Relaxed structures: In5Ga2Sb7

The amount of Te in In5Ga2Sb7 was varied, by putting it in place of one Sb atom (site 6 of 7) in cells of 42 and 14 atoms. In each cell the atoms and the lattice relaxed.

In5Ga2Sb7 (R3m), relaxed in PBEsol (VASP):
{"group": "R3m", "cell": {"a": 4.534, "c": 77.685}, "sites": [["Ga", "3a", 0, 0, 0.1447], ["Ga", "3a", 0, 0, 0.8556], ["In", "3a", 0, 0, 0.2842], ["In", "3a", 0, 0, 0.4312], ["In", "3a", 0, 0, 0.5686], ["In", "3a", 0, 0, 0.7156], ["In", "3a", 0, 0, 0.9999], ["Sb", "3a", 0, 0, 0.1105], ["Sb", "3a", 0, 0, 0.248], ["Sb", "3a", 0, 0, 0.3949], ["Sb", "3a", 0, 0, 0.5323], ["Sb", "3a", 0, 0, 0.6793], ["Sb", "3a", 0, 0, 0.8213], ["Sb", "3a", 0, 0, 0.9637]]}

In5Ga2Sb7 (R3m), relaxed in PBE+D3(BJ) (CP2K):
{"group": "R3m", "cell": {"a": 4.563, "c": 78.268}, "sites": [["Ga", "3a", 0, 0, 0.1446], ["Ga", "3a", 0, 0, 0.8555], ["In", "3a", 0, 0, 0.2843], ["In", "3a", 0, 0, 0.4312], ["In", "3a", 0, 0, 0.5686], ["In", "3a", 0, 0, 0.7156], ["In", "3a", 0, 0, 0], ["Sb", "3a", 0, 0, 0.1105], ["Sb", "3a", 0, 0, 0.2481], ["Sb", "3a", 0, 0, 0.395], ["Sb", "3a", 0, 0, 0.5323], ["Sb", "3a", 0, 0, 0.6794], ["Sb", "3a", 0, 0, 0.8213], ["Sb", "3a", 0, 0, 0.9638]]}

Te substituting for Sb (site 6 of 7) in In5Ga2Sb7 (R3m), 4.76% Te, relaxed in PBEsol (VASP):
42
Lattice="0.0076 7.8576 0.0041 6.8163 3.9354 0.0083 -2.2958 -1.3255 -26.0518" pbc="T T T"
Sb -0.011 -0.006 -25.103
Sb 2.249 3.898 -25.098
Sb 4.508 7.856 -25.094
In -0.084 -0.048 -22.3
In 2.26 4.002 -22.296
In 4.604 7.814 -22.292
Te 2.254 1.301 -21.228
Sb -0.013 5.227 -21.193
Sb 4.528 5.233 -21.188
In -0.003 5.234 -18.364
In 4.538 5.238 -18.36
In 2.264 1.307 -18.291
Sb -0.023 2.62 -17.381
Sb 4.546 2.625 -17.376
Sb 2.265 6.528 -17.377
Ga -0.005 2.611 -14.703
Ga 4.53 2.615 -14.698
Ga 2.266 6.548 -14.699
Sb -0.014 -0.008 -13.934
Sb 2.261 3.925 -13.93
Sb 4.538 7.853 -13.926
Ga -0.009 -0.005 -11.266
Ga 2.266 3.927 -11.262
Ga 4.542 7.857 -11.258
Sb 2.261 1.305 -10.485
Sb -0.006 5.233 -10.483
Sb 4.536 5.236 -10.479
In 2.262 1.306 -7.66
In -0.007 5.232 -7.658
In 4.536 5.235 -7.654
Sb -0.011 2.611 -6.67
Sb 4.531 2.616 -6.66
Sb 2.263 6.542 -6.666
In -0.003 2.616 -3.859
In 2.272 6.547 -3.855
In 4.538 2.62 -3.847
Sb -0.006 -0.004 -2.864
Sb 2.264 3.928 -2.858
Sb 4.541 7.855 -2.854
In 0.015 0.009 -0.055
In 2.261 3.94 -0.048
In 4.55 7.846 -0.044

Te substituting for Sb (site 6 of 7) in In5Ga2Sb7 (R3m), 14.3% Te, relaxed in PBEsol (VASP):
14
Lattice="4.5604 0 0 -2.2802 -3.9494 0 0 2.6329 -26.245" pbc="T T T"
Sb 0 0 -25.372
In 0 0 -22.523
Te 2.28 1.316 -21.28
In 2.28 1.316 -18.361
Sb 2.28 -1.316 -17.439
Ga 2.28 -1.316 -14.749
Sb 0 0 -14.001
Ga 0 0 -11.326
Sb 0 -2.633 -10.567
In 0 -2.633 -7.738
Sb 2.28 -1.316 -6.761
In 2.28 -1.316 -3.943
Sb 0 0 -2.957
In 0 0 -0.137

Te substituting for Sb (site 6 of 7) in In5Ga2Sb7 (R3m), 14.3% Te, relaxed in r2SCAN (VASP):
14
Lattice="4.5789 0 0 -2.2895 -3.9655 0 0 2.6437 -26.4948" pbc="T T T"
Sb 0 0 -25.632
In 0 0 -22.741
Te 2.289 1.322 -21.448
In 2.289 1.322 -18.521
Sb 2.289 -1.322 -17.59
Ga 2.289 -1.322 -14.892
Sb 0 0 -14.119
Ga 0 0 -11.431
Sb 0 -2.644 -10.659
In 0 -2.644 -7.815
Sb 2.289 -1.322 -6.83
In 2.289 -1.322 -3.995
Sb 0 0 -3.002
In 0 0 -0.165

Te substituting for Sb (site 6 of 7) in In5Ga2Sb7 (R3m), 14.3% Te, relaxed in PBE+D3(BJ) (CP2K):
14
Lattice="4.5852 0 0 -2.2926 -3.9709 0 0 2.6473 -26.4851" pbc="T T T"
Sb 0 0 -25.612
In 0 0 -22.733
Te 2.293 1.324 -21.455
In 2.293 1.324 -18.52
Sb 2.293 -1.324 -17.579
Ga 2.293 -1.324 -14.869
Sb 0 0 -14.122
Ga 0 0 -11.433
Sb 0 -2.647 -10.667
In 0 -2.647 -7.82
Sb 2.293 -1.324 -6.829
In 2.293 -1.324 -3.991
Sb 0 0 -2.993
In 0 0 -0.152
